Computed properties of CdPb3Se2STe (Cm)

CdPb3Se2STe was derived from CdHg3Se3Te (R3m; itself made from HgSe by substitution) by replacing 33.3% of the Se by S in an ordered pattern, then replacing Hg by Pb.

How was it computed?
r2SCAN: meta-GGA DFT (our DFT code), gave the structure
HSE06: hybrid DFT (VASP), relaxed for itself
PBEsol: plane-wave DFT (our DFT code), relaxed for itself

Computing times, on virtual CPUs of a shared AMD EPYC server
Method | k-points | One run
r2SCAN (our DFT code) | 5×5×5 | 2.1 min on 1 CPU
PBEsol (our DFT code) | 5×5×5 | 91 s on 1 CPU
LAK (VASP) | 5×5×5 | not given
HSE12 (VASP) | 3×3×3 | not given
HSE06 (VASP) | 3×3×3 | not given
One run is the wall time to compute the 8-atom cell from scratch, at fixed geometry with those k-points, plus any analysis of its bands, orbitals and charges, which differs between methods. Semilocal runs correct the energies, forces and stresses of HSE06 (VASP) for a coarse k-mesh, and a single run's time leaves them out.

An atom moved by 0.9 Å as the cell relaxed, so its bonds may not be those that it was built with. The cell's proportions changed by 50% as it relaxed. Spin-orbit coupling is left out of the properties listed below, though the crystal holds Pb and Te. The formation energy's elemental references include the S8 molecule. The HSE06 k-mesh is coarse, which can put its gap about 0.1 eV off.

What does the calculation predict?
Property | Method and value
Band gap (eV) | r2SCAN gives 1.39, HSE06 gives 1.61, PBEsol gives 0.84
Formation energy (eV/atom) | r2SCAN gives −0.541, HSE06 gives −0.475, PBEsol gives −0.384
Volume per atom (Å³) | r2SCAN gives 31.88, HSE06 gives 32.11, PBEsol gives 29.85
Bulk modulus (GPa) | PBEsol gives 29

In r2SCAN the gap is indirect; the valence edge is mainly Se p and Te p.

What is known of its stability?
At 0 K, r2SCAN finds no imaginary vibration at the zone centre, though the machine-learned potential PET-OMAD-S finds a vibration that is very soft or unstable.

Where are the atoms?
The crystal is monoclinic (Cm). Its primitive cell in POSCAR format:
CdPb3Se2STe
1.0
5.1077 2.9009 2.8808
-5.1077 2.9009 2.8808
0 -5.773 2.8746
S Se Cd Te Pb
1 2 1 1 3
Direct
0.216 0.216 0.7776
0.2022 0.7703 0.2054
0.7703 0.2022 0.2054
0.0069 0.0069 0.9907
0.6585 0.6585 0.6541
0.5392 0.5392 0.0741
0.075 0.5318 0.5463
0.5318 0.075 0.5463